Relaxed structures: ErZrBi

Hydrostatic pressure was applied to ErZrBi. The atoms and the lattice relaxed at each pressure.

ErZrBi (P4/nmm), at 1.5 GPa, spin-polarized, relaxed in PBEsol:
{"group": "P4/nmm", "origin": 2, "cell": {"a": 4.372, "c": 8.103}, "sites": [["Bi", "2c", 0.25, 0.25, 0.2703], ["Er", "2c", 0.25, 0.25, 0.6651], ["Zr", "2a", 0.25, 0.75, 0]]}

ErZrBi (P4/nmm), at 3 GPa, spin-polarized, relaxed in PBEsol:
{"group": "P4/nmm", "origin": 2, "cell": {"a": 4.341, "c": 8.057}, "sites": [["Bi", "2c", 0.25, 0.25, 0.2711], ["Er", "2c", 0.25, 0.25, 0.664], ["Zr", "2a", 0.25, 0.75, 0]]}

ErZrBi (P4/nmm), at 4.5 GPa, spin-polarized, relaxed in PBEsol:
{"group": "P4/nmm", "origin": 2, "cell": {"a": 4.314, "c": 8.015}, "sites": [["Bi", "2c", 0.25, 0.25, 0.2719], ["Er", "2c", 0.25, 0.25, 0.6631], ["Zr", "2a", 0.25, 0.75, 0]]}

ErZrBi (P4/nmm), at 6 GPa, spin-polarized, relaxed in PBEsol:
{"group": "P4/nmm", "origin": 2, "cell": {"a": 4.288, "c": 7.977}, "sites": [["Bi", "2c", 0.25, 0.25, 0.2726], ["Er", "2c", 0.25, 0.25, 0.6624], ["Zr", "2a", 0.25, 0.75, 0]]}
